Relaxed structures: In6AlSb7

One point defect at a time was put into In6AlSb7: In vacancy (site 3 of 3); Sb vacancy (site 1 of 4); Sb vacancy (site 2 of 4). The perfect cell has 28 atoms. Its lattice was held, and the atoms relaxed.

A neutral In vacancy (site 3 of 3) in In6AlSb7 (I-4m2), 28-atom cell, relaxed in r2SCAN:
27
Lattice="-4.5992 -4.5992 0 4.5992 -4.5992 0 2.2996 -2.2996 22.7162" pbc="T T T"
Sb 0.015 -6.897 1.312
Sb -0.015 -2.302 1.312
In 2.3 -6.899 3.018
In 2.3 -2.3 2.988
Sb -2.303 -4.607 4.688
Sb 2.303 -4.592 4.688
In 0 -4.599 6.369
In 4.599 -4.599 6.381
Sb 0 -6.894 8.059
Sb 0 -2.305 8.059
In 2.3 -6.899 9.749
In 2.3 -2.3 9.75
Sb 2.275 -9.198 11.43
Sb 2.324 -4.6 11.43
In 0 -4.599 13.076
In 4.599 -4.599 13.176
Sb -0.001 -6.853 14.804
Sb 4.601 -6.945 14.804
In 2.3 -6.899 16.519
In 2.3 -2.3 16.528
Sb 2.012 -9.197 18.213
Sb 2.587 -4.601 18.213
In 0 -4.599 19.406
Sb -0.003 -6.946 21.06
Sb 4.603 -6.851 21.06
Al 2.3 -6.899 22.517
Al 2.3 -2.3 22.525

A neutral In vacancy (site 3 of 3) in In6AlSb7 (I-4m2), 28-atom cell, relaxed in PBEsol:
27
Lattice="-4.5794 -4.5794 0 4.5794 -4.5794 0 2.2897 -2.2897 22.559" pbc="T T T"
Sb 0.061 -6.865 1.17
Sb -0.061 -2.293 1.17
In 2.29 -2.29 2.825
In 2.29 -6.869 2.949
Sb -2.293 -4.61 4.589
Sb 2.293 -4.549 4.589
In 0 -4.579 6.289
In 4.579 -4.579 6.302
Sb 0.007 -6.863 7.997
Sb -0.007 -2.296 7.997
In 2.29 -6.869 9.713
In 2.29 -2.29 9.697
Sb 2.258 -9.164 11.404
Sb 2.322 -4.575 11.404
In 0 -4.579 13.052
In 4.579 -4.579 13.181
Sb 4.576 -6.927 14.82
Sb 0.003 -6.811 14.82
In 2.29 -2.29 16.546
In 2.29 -6.869 16.568
Sb 1.907 -9.176 18.298
Sb 2.672 -4.562 18.298
In 0 -4.579 19.378
Sb -0.017 -7.124 20.718
Sb 4.597 -6.615 20.718
Al 2.29 -6.869 22.197
Al 2.29 -2.29 22.226

A neutral Sb vacancy (site 1 of 4) in In6AlSb7 (I-4m2), 28-atom cell, relaxed in r2SCAN:
27
Lattice="-4.5992 -4.5992 0 4.5992 -4.5992 0 2.2996 -2.2996 22.7162" pbc="T T T"
Sb 0.004 -6.903 1.419
Sb 0.009 -2.284 1.408
In 2.294 -6.894 3.118
In 2.28 -2.295 3.129
Sb -2.399 -4.589 4.811
Sb 2.194 -4.6 4.811
In -0.124 -4.627 6.511
In 4.475 -4.566 6.504
Sb -0.222 -6.898 8.24
Sb -0.171 -2.295 8.158
In 2.139 -6.901 9.843
In 2.026 -2.295 9.954
Sb 1.931 -9.138 11.604
Sb 1.921 -4.656 11.595
In -0.404 -4.75 13.331
In 4.189 -4.442 13.32
Sb 4.769 -6.893 14.687
In -1.569 -6.895 15.387
In 2.96 -6.892 16.801
Sb 2.458 -9.471 17.708
Sb 2.461 -4.313 17.712
In 0.138 -9.198 19.439
In 0.136 -4.586 19.434
Sb 0.112 -6.891 21.144
Sb 4.654 -6.894 21.152
Al -2.239 -6.89 22.618
Al 2.363 -6.896 22.663

A neutral Sb vacancy (site 1 of 4) in In6AlSb7 (I-4m2), 28-atom cell, relaxed in PBEsol:
27
Lattice="-4.5794 -4.5794 0 4.5794 -4.5794 0 2.2897 -2.2897 22.559" pbc="T T T"
Sb -0.002 -6.876 1.406
Sb 0.004 -2.272 1.392
In 2.281 -6.864 3.094
In 2.266 -2.286 3.107
Sb -2.389 -4.569 4.782
Sb 2.182 -4.582 4.783
In -0.122 -4.61 6.476
In 4.457 -4.543 6.467
Sb -0.162 -2.285 8.113
Sb -0.218 -6.869 8.202
In 2.139 -6.873 9.791
In 2.024 -2.284 9.909
Sb 1.919 -9.097 11.548
Sb 1.905 -4.638 11.537
In 4.168 -4.431 13.25
In -0.404 -4.721 13.268
Sb 4.787 -6.862 14.618
In -1.512 -6.869 15.242
In 2.954 -6.861 16.713
Sb 2.428 -9.462 17.55
Sb 2.432 -4.261 17.557
In 0.118 -9.162 19.276
In 0.114 -4.563 19.269
Sb 0.112 -6.861 20.971
Sb 4.627 -6.864 20.985
Al -2.229 -6.86 22.441
Al 2.349 -6.867 22.497

A neutral Sb vacancy (site 2 of 4) in In6AlSb7 (I-4m2), 28-atom cell, relaxed in r2SCAN:
27
Lattice="-4.5992 -4.5992 0 4.5992 -4.5992 0 2.2996 -2.2996 22.7162" pbc="T T T"
Sb -0.172 -6.903 1.308
Sb -0.092 -2.304 1.321
In 2.184 -6.907 2.984
In 2.19 -2.299 3.064
Sb -2.319 -4.583 4.718
Sb 2.275 -4.622 4.703
In 0.007 -4.602 6.413
In 4.59 -4.602 6.403
Sb 0.078 -6.907 8.098
Sb 0.087 -2.297 8.098
In -2.196 -6.866 9.8
In 2.404 -6.933 9.79
Sb 2.451 -4.602 11.439
Sb -2.098 -4.597 11.531
In 0.135 -9.193 13.131
In 0.259 -4.603 13.24
Sb 0.349 -6.957 14.891
Sb 4.96 -6.84 14.88
In 2.694 -7.08 16.605
In -1.915 -6.717 16.62
Sb 2.113 -4.603 17.93
In -0.718 -4.602 18.718
In 3.919 -4.603 20.03
Sb 4.415 -7.155 21.013
Sb -0.183 -6.651 21.013
Al 2.138 -6.896 22.536
Al 6.737 -6.911 22.534

A neutral Sb vacancy (site 2 of 4) in In6AlSb7 (I-4m2), 28-atom cell, relaxed in PBEsol:
27
Lattice="-4.5794 -4.5794 0 4.5794 -4.5794 0 2.2897 -2.2897 22.559" pbc="T T T"
Sb -0.177 -6.873 1.283
Sb -0.081 -2.294 1.296
In 2.177 -6.879 2.94
In 2.183 -2.287 3.04
Sb -2.308 -4.557 4.681
Sb 2.268 -4.608 4.662
In 0.01 -4.582 6.365
In 4.569 -4.581 6.357
Sb 0.078 -6.876 8.046
Sb 0.09 -2.287 8.045
In 2.394 -6.908 9.728
In -2.187 -6.832 9.743
Sb 2.435 -4.584 11.368
Sb -2.091 -4.576 11.472
In 0.125 -9.152 13.056
In 0.257 -4.584 13.169
Sb 0.358 -6.929 14.812
Sb 4.953 -6.809 14.797
In 2.693 -7.053 16.512
In -1.898 -6.686 16.532
Sb 2.076 -4.585 17.822
In -0.751 -4.58 18.551
In 3.876 -4.584 19.927
Sb 4.406 -7.157 20.837
Sb -0.172 -6.589 20.835
Al 2.139 -6.865 22.353
Al 6.719 -6.882 22.352
